KPbCoH6 (Cm)

This crystal was derived from KPbIrH6 (P3m1) by replacing Ir by Co.

How was it computed?
We optimised the atoms and lattice with plane-wave PBEsol in Quantum ESPRESSO, keeping the symmetry. We then ran the hybrid HSE06 (VASP) on the result. For comparison we relaxed it with the machine-learned potential MACE-MPA-0 and r2SCAN (VASP).

Computing times, on virtual CPUs of a shared Intel Xeon server
Method | k-points | One run
PBEsol (Quantum ESPRESSO) | 6×6×5 | 2.9 min on 2 CPUs
r2SCAN (VASP) | 6×6×5 | not given
MGGAC (VASP) | 6×6×5 | not given
r2SCANh (VASP) | 3×3×3 | not given
HSE06 (VASP) | 4×4×3 | not given
RPA@r2SCAN (VASP) | n/a | not given
MACE-MPA-0 | n/a | under 1 s on 1 CPU
PBEsol+DMFT (w2dynamics) | 8×8×6 | not given
One run is the wall time to compute the 9-atom cell from scratch, at fixed geometry with those k-points, plus any analysis of its bands, orbitals and charges, which differs between methods. Semilocal runs correct the energies, forces and stresses of HSE06 (VASP) for a coarse k-mesh, and a single run's time leaves them out. The RPA's time for a cell covers about twenty starts of its program, on the primitive cell and several k-meshes, which count as one run. DMFT's k-points and times are for primitive cells, which can have fewer atoms, and one run covers its bands and all the iterations of its loop.

The relaxed crystal lies within 0.1 Å of the higher symmetry P3m1. In a test of crystals so near a higher symmetry, about one in twenty had stopped over 1 meV per atom short of its minimum. The properties listed below are for a state with no moment on Co. Spin-orbit coupling is left out of the properties listed below, though the crystal holds Pb. The HSE06 k-mesh is coarse, which can put its gap about 0.05 eV off.

Where are the atoms?
data_KPbCoH6
_symmetry_space_group_name_H-M 'Cm'
_symmetry_Int_Tables_number 8
_cell_length_a 8.401
_cell_length_b 4.849
_cell_length_c 5.15
_cell_angle_alpha 90
_cell_angle_beta 90
_cell_angle_gamma 90
loop_
_atom_site_label
_atom_site_fract_x
_atom_site_fract_y
_atom_site_fract_z
H1 0.089 0.2679 0.524
H2 0.8197 0 0.5282
H3 0.2377 0.2887 0.1763
H4 0.5263 0 0.1746
K1 0.0005 0 0.9903
Co1 0.6665 0 0.3667
Pb1 0.3335 0 0.5291

What does the calculation predict?
Property | PBEsol | HSE06 | MACE-MPA-0 | r2SCAN
Band gap (eV) | 1.28 | 2.67 | n/a | 1.73
Formation energy (eV/atom) | −0.075 | n/a | −0.069 | −0.047
Volume per atom (Å³) | 11.66 | n/a | 13.06 | 12.17

In PBEsol the gap is indirect. Dynamical mean-field theory (PBEsol+DMFT in w2dynamics; U = 7.3 eV and J = 0.88 eV on Co d) describes the paramagnet at 600 K. Such results depend on U and J, and a gap is typically 0.6 eV off. The paramagnet is an insulator, whose states are 69% Co d just below the gap and 33% just above. It has a gap of about 1.4 eV and no large unscreened d moment.

What is known of its stability?
At 0 K, MACE-MPA-0 finds it unstable, with imaginary vibration at the zone centre (down to 89i cm⁻¹). The RPA's numerical error is about 5 meV per atom in a crystal with a clear gap and 15 in one without, or at times three times that, so it doesn't resolve smaller differences. Its formation energies count from magnetic elements whose own energies can be 0.1 to 0.2 eV per atom off. In RPA@r2SCAN (VASP), at the PBEsol geometry and so with some strain energy, this crystal's formation energy from the elements is 0.053 eV/atom.